Relaxed structures: Sn3GeO8

One point defect at a time was put into Sn3GeO8: O vacancy (site 1 of 4); O vacancy (site 3 of 4); H interstitial. The perfect cell has 24 atoms. Its lattice was held, and the atoms relaxed.

Sn3GeO8 (Pmmm), relaxed in vdW-DF-C09 (SIESTA):
{"group": "Pmmm", "cell": {"a": 3.203, "b": 6.659, "c": 6.729}, "sites": [["Ge", "1g", 0, 0.5, 0.5], ["O", "2m", 0, 0.3064, 0], ["O", "2n", 0, 0.2058, 0.5], ["O", "2s", 0.5, 0, 0.1944], ["O", "2t", 0.5, 0.5, 0.3184], ["Sn", "1a", 0, 0, 0], ["Sn", "1d", 0.5, 0, 0.5], ["Sn", "1f", 0.5, 0.5, 0]]}

A neutral O vacancy (site 1 of 4) in Sn3GeO8 (Pmmm), 24-atom cell, relaxed in r2SCAN (VASP):
23
Lattice="-6.2658 0 0 0 0 -6.5954 3.1329 -6.6631 0" pbc="T T T"
O -3.142 -3.272 -5.214
O 0.009 -3.272 -5.214
O -3.118 -6.638 -4.572
O -0.015 -6.638 -4.572
Sn 1.566 -6.594 -3.298
O -1.566 -4.582 -3.298
O 1.566 -4.387 -3.298
Ge -2.988 -3.44 -3.298
Ge -0.145 -3.44 -3.298
O -1.566 -2.105 -3.298
Sn -4.699 -0.696 -3.298
O -3.118 -6.638 -2.024
O -0.015 -6.638 -2.024
O -3.142 -3.272 -1.382
O 0.009 -3.272 -1.382
Sn -3.129 -6.613 0
Sn -0.004 -6.613 0
O -1.566 -5.294 0
O 1.566 -5.306 0
Sn -4.699 -3.297 0
Sn -1.566 -3.277 0
O -4.699 -1.275 0
O -1.566 -1.265 0

A neutral O vacancy (site 1 of 4) in Sn3GeO8 (Pmmm), 24-atom cell, relaxed in PBEsol (VASP):
23
Lattice="-6.286 0 0 0 0 -6.6077 3.143 -6.6723 0" pbc="T T T"
O -3.152 -3.271 -5.224
O 0.009 -3.271 -5.224
O -3.126 -6.643 -4.577
O -0.017 -6.643 -4.577
Sn 1.572 -6.608 -3.304
O -1.572 -4.601 -3.304
O 1.572 -4.388 -3.304
Ge -2.994 -3.453 -3.304
Ge -0.149 -3.453 -3.304
O -1.572 -2.115 -3.304
Sn -4.715 -0.7 -3.304
O -3.126 -6.643 -2.03
O -0.017 -6.643 -2.03
O -3.152 -3.271 -1.383
O 0.009 -3.271 -1.383
Sn -3.14 -6.623 0
Sn -0.003 -6.623 0
O -1.572 -5.304 0
O 1.572 -5.316 0
Sn -4.715 -3.303 0
Sn -1.572 -3.281 0
O -4.715 -1.275 0
O -1.572 -1.264 0

A neutral O vacancy (site 1 of 4) in Sn3GeO8 (Pmmm), 24-atom cell, relaxed in vdW-DF-C09 (SIESTA):
23
Lattice="-6.4054 0 0 0 0 -6.659 3.2027 -6.7292 0" pbc="T T T"
O -3.213 -3.278 -5.268
O 0.011 -3.278 -5.268
O -3.18 -6.67 -4.605
O -0.023 -6.67 -4.605
Sn 1.601 -6.682 -3.329
O -1.601 -4.688 -3.329
O 1.601 -4.429 -3.329
Ge -3.041 -3.521 -3.329
Ge -0.162 -3.521 -3.329
O -1.601 -2.161 -3.329
Sn -4.804 -0.74 -3.329
O -3.18 -6.67 -2.054
O -0.023 -6.67 -2.054
O -3.213 -3.278 -1.391
O 0.011 -3.278 -1.391
Sn -3.2 -6.679 0
Sn -0.003 -6.679 0
O -1.601 -5.352 0
O 1.601 -5.366 0
Sn -4.804 -3.336 0
Sn -1.601 -3.307 0
O -4.804 -1.279 0
O -1.601 -1.266 0

A neutral O vacancy (site 3 of 4) in Sn3GeO8 (Pmmm), 24-atom cell, relaxed in r2SCAN (VASP):
23
Lattice="-6.2658 0 0 0 0 -6.5954 3.1329 -6.6631 0" pbc="T T T"
Sn 0.155 -6.406 -6.58
O -1.617 -5.347 -6.58
Sn 1.531 -3.401 -6.58
Sn -1.623 -3.317 -6.58
O -4.572 -1.326 -6.58
O -1.566 -1.287 -6.58
Sn -6.168 -0.139 -6.58
O -3.172 -3.393 -5.201
O -0.047 -3.312 -5.207
O -0.022 -6.65 -4.567
O 3.096 -6.63 -4.574
Sn -1.589 -6.659 -3.282
O -1.593 -4.546 -3.282
O 1.523 -4.546 -3.282
Ge -3.175 -3.343 -3.282
Ge -0.04 -3.333 -3.282
O -4.737 -2.113 -3.282
O -1.609 -2.12 -3.282
Sn -1.603 -0.013 -3.282
O -0.022 -6.65 -1.997
O 3.096 -6.63 -1.99
O -3.172 -3.393 -1.363
O -0.047 -3.312 -1.358

A neutral O vacancy (site 3 of 4) in Sn3GeO8 (Pmmm), 24-atom cell, relaxed in PBEsol (VASP):
23
Lattice="-6.286 0 0 0 0 -6.6077 3.143 -6.6723 0" pbc="T T T"
Sn 0.158 -6.405 -6.592
O -1.624 -5.356 -6.592
Sn 1.538 -3.379 -6.592
Sn -1.627 -3.325 -6.592
O -4.581 -1.313 -6.592
O -1.572 -1.289 -6.592
Sn -6.19 -0.139 -6.592
O -3.184 -3.406 -5.215
O -0.043 -3.324 -5.221
O -0.024 -6.664 -4.575
O 3.103 -6.633 -4.581
Sn -1.596 -6.669 -3.288
O -1.598 -4.551 -3.288
O 1.527 -4.553 -3.288
Ge -3.186 -3.352 -3.288
Ge -0.038 -3.34 -3.288
O -4.753 -2.12 -3.288
O -1.613 -2.128 -3.288
Sn -1.611 -0.016 -3.288
O -0.024 -6.664 -2.002
O 3.103 -6.633 -1.995
O -3.184 -3.406 -1.362
O -0.043 -3.324 -1.356

A neutral O vacancy (site 3 of 4) in Sn3GeO8 (Pmmm), 24-atom cell, relaxed in vdW-DF-C09 (SIESTA):
23
Lattice="-6.4054 0 0 0 0 -6.659 3.2027 -6.7292 0" pbc="T T T"
Sn 0.218 -6.342 -6.643
O -1.66 -5.435 -6.643
Sn 1.543 -3.54 -6.643
Sn -1.694 -3.337 -6.643
O -4.55 -1.427 -6.643
O -1.603 -1.233 -6.643
Sn -6.186 -0.324 -6.643
O -3.256 -3.491 -5.253
O -0.076 -3.262 -5.272
O 3.156 -6.633 -4.634
O -3.229 -0.009 -4.619
Sn -1.631 -6.7 -3.314
O -1.622 -4.575 -3.314
O 1.523 -4.579 -3.314
Ge -3.269 -3.363 -3.314
Ge -0.064 -3.355 -3.314
O -4.859 -2.121 -3.314
O -1.668 -2.139 -3.314
Sn -1.646 -0.019 -3.314
O 3.156 -6.633 -1.993
O -3.229 -0.009 -2.009
O -3.256 -3.491 -1.375
O -0.076 -3.262 -1.356

A neutral H interstitial in Sn3GeO8 (Pmmm), 24-atom cell, relaxed in r2SCAN (VASP):
25
Lattice="-6.2658 0 0 0 0 -6.5954 3.1329 -6.6631 0" pbc="T T T"
Sn -6.232 -0.002 -6.571
Sn -3.105 -0.002 -6.571
O -1.535 -1.296 -6.505
O -4.668 -1.334 -6.394
O -3.113 -3.392 -5.268
O 0.042 -3.392 -5.268
O -3.09 -6.553 -4.56
O 0.019 -6.554 -4.56
H -4.668 -1.922 -4.539
O -4.669 -2.007 -3.554
O -1.535 -2.113 -3.392
O -1.535 -4.523 -3.257
O 1.597 -4.511 -3.259
Ge -3.046 -3.372 -3.339
Ge -0.023 -3.371 -3.339
Sn -1.536 -0.005 -3.284
Sn -1.535 -6.533 -3.248
O -3.114 -0.101 -1.991
O 0.043 -0.101 -1.991
O -3.106 -3.226 -1.429
O 0.036 -3.225 -1.429
O -1.535 -5.355 -0.109
O 1.598 -5.376 -0.099
Sn -4.668 -3.372 -0.091
Sn -1.535 -3.315 -0.033

A neutral H interstitial in Sn3GeO8 (Pmmm), 24-atom cell, relaxed in PBEsol (VASP):
25
Lattice="-6.286 0 0 0 0 -6.6077 3.143 -6.6723 0" pbc="T T T"
Sn -6.251 -0.007 -6.574
Sn -3.115 -0.008 -6.574
O -1.54 -1.3 -6.491
O -4.683 -1.344 -6.34
O -3.121 -3.418 -5.285
O 0.041 -3.418 -5.285
O -3.103 -6.536 -4.558
O 0.024 -6.536 -4.558
H -4.684 -1.895 -4.599
O -4.684 -2.009 -3.592
Ge -3.061 -3.37 -3.354
Ge -0.021 -3.368 -3.354
O -1.54 -2.116 -3.412
O -1.54 -4.522 -3.252
O 1.602 -4.508 -3.252
Sn -1.54 -0.002 -3.279
Sn -1.54 -6.538 -3.246
O -3.127 -0.133 -1.989
O 0.048 -0.132 -1.989
O -3.118 -3.213 -1.433
O 0.037 -3.212 -1.433
O -1.54 -5.372 -0.13
O 1.603 -5.393 -0.125
Sn -4.683 -3.385 -0.097
Sn -1.54 -3.324 -0.038

A neutral H interstitial in Sn3GeO8 (Pmmm), 24-atom cell, relaxed in vdW-DF-C09 (SIESTA):
25
Lattice="-6.4054 0 0 0 0 -6.659 3.2027 -6.7292 0" pbc="T T T"
Sn -6.37 -0.016 -6.601
Sn -3.174 -0.015 -6.601
O -1.57 -1.309 -6.396
O -4.772 -1.364 -6.271
O -3.185 -3.527 -5.354
O 0.046 -3.526 -5.354
H -4.772 -1.855 -4.7
O -3.157 -6.481 -4.565
O 0.018 -6.479 -4.564
O -4.771 -2.018 -3.675
O -1.57 -2.131 -3.512
Ge -3.124 -3.383 -3.399
Ge -0.016 -3.384 -3.399
Sn 1.633 -6.725 -3.286
Sn -1.57 -6.591 -3.224
O -1.57 -4.542 -3.211
O 1.634 -4.526 -3.223
O -3.185 -0.267 -1.992
O 0.046 -0.272 -1.993
O -3.173 -3.159 -1.442
O 0.033 -3.164 -1.442
O 1.634 -5.467 -0.26
O -1.57 -5.444 -0.25
Sn -4.772 -3.427 -0.126
Sn -1.57 -3.356 -0.049
